Computed properties of CaLaY2In8 (R3m)

CaLaY2In8 was derived from CaY3Al8 (R3m) by replacing Al by In, then replacing 33.3% of the Y by La in an ordered pattern.

Method
Structure relaxed by r2SCAN in the program VASP. Relaxed separately: PBEsol (VASP) and the machine-learned potential MACE-MPA-0.

Computing times, on virtual CPUs of a shared Intel Xeon server
Method | k-points | One run
r2SCAN (VASP) | 6×6×6 | not given
r2SCAN (GPAW) | 6×6×6 | 23 min on 8 CPUs
PBEsol (VASP) | 6×6×6 | not given
mBEEF (VASP) | 6×6×6 | not given
MACE-MPA-0 | n/a | under 1 s on 1 CPU
One run is the wall time to compute the 12-atom cell from scratch, at fixed geometry with those k-points, plus any analysis of its bands, orbitals and charges, which differs between methods.

The density of states is a broadened average over interpolated bands, and can be 20% or more from the value at the Fermi level itself.

Properties
Formation energy (eV/atom): r2SCAN gives −0.500, PBEsol gives −0.431, MACE-MPA-0 gives −0.373
Volume per atom (Å³): r2SCAN gives 26.09, PBEsol gives 25.26, MACE-MPA-0 gives 26.45
Density of states within 0.4 eV of E_F (states/eV per atom): r2SCAN gives 0.53, PBEsol gives 0.58

It has no band gap in r2SCAN, and the states at the Fermi level are mainly Y d and In p.

Stability
At 0 K, MACE-MPA-0 finds it unstable, with imaginary vibration at the zone centre (down to 41i cm⁻¹). Its r2SCAN energy of mixing from CaY3In8 and CaLa3In8 in the R3m structure is +9 meV/atom.

Structure
The crystal is trigonal (R3m). Its primitive cell in extended XYZ format, in Å:
12
Lattice="-3.0294 5.2471 0 3.0294 5.2471 0 0 -3.498 -9.8477" pbc="T T T"
In 0 6.996 -0.63
In 0 0 -5.536
In 1.512 4.371 -8.014
In -1.512 4.371 -8.014
In 0 1.752 -8.014
In -1.513 6.123 -3.078
In 1.513 6.123 -3.078
In 0 8.743 -3.078
Ca 0 0 -0.026
La 0 6.996 -6.174
Y 0 3.498 -4.911
Y 0 3.498 -1.243